Relaxed structures: SnSiO4

In SnSiO4, every Sn atom was replaced by Ge or Hf. Each began in the structure of SnSiO4, and the atoms and the lattice relaxed within its symmetry.

GeSiO4 (C2221), relaxed in PBE (VASP):
{"group": "C222_1", "cell": {"a": 10.133, "b": 10.14, "c": 7.481}, "sites": [["Ge", "8c", 0.1311, 0.3782, 0.634], ["O", "4a", 0.1632, 0, 0.5], ["O", "4a", 0.207, 0.5, 0.5], ["O", "4b", 0, 0.0846, 0.25], ["O", "4b", 0, 0.4551, 0.75], ["O", "8c", 0.0632, 0.2462, 0.5131], ["O", "8c", 0.2465, 0.1856, 0.2758], ["Si", "8c", 0.1185, 0.1282, 0.3841]]}

HfSiO4 (P21), relaxed in PBE (VASP):
{"group": "P2_1", "cell": {"a": 7.992, "b": 8.006, "c": 7.993, "beta": 90.46}, "sites": [["Hf", "2a", 0.2337, 0.5226, 0.0168], ["Hf", "2a", 0.4826, 0.2273, 0.2666], ["O", "2a", 0.0905, 0.8749, 0.4102], ["O", "2a", 0.0931, 0.6843, 0.1312], ["O", "2a", 0.1273, 0.1247, 0.6287], ["O", "2a", 0.1459, 0.4018, 0.822], ["O", "2a", 0.3065, 0.3746, 0.1928], ["O", "2a", 0.3222, 0.8487, 0.6473], ["O", "2a", 0.3686, 0.067, 0.4091], ["O", "2a", 0.4374, 0.6239, 0.9362], ["Si", "2a", 0.0223, 0.2707, 0.7249], ["Si", "2a", 0.2247, 0.9795, 0.5237]]}

GeSiO4 (P21), held on the lattice of SnSiO4, relaxed in PBE (VASP):
{"group": "P2_1", "cell": {"a": 7.593, "b": 7.587, "c": 7.597, "beta": 90.05}, "sites": [["Ge", "2a", 0.0096, 0.9899, 0.2467], ["Ge", "2a", 0.2535, 0.2599, 0.4903], ["O", "2a", 0.0645, 0.3749, 0.5645], ["O", "2a", 0.0934, 0.8457, 0.0858], ["O", "2a", 0.169, 0.6073, 0.8422], ["O", "2a", 0.1885, 0.1248, 0.3117], ["O", "2a", 0.3425, 0.143, 0.6691], ["O", "2a", 0.3664, 0.625, 0.1334], ["O", "2a", 0.3887, 0.8751, 0.8888], ["O", "2a", 0.4142, 0.4043, 0.4064], ["Si", "2a", 0.2551, 0.74, 0.9896], ["Si", "2a", 0.4897, 0.0101, 0.7553]]}
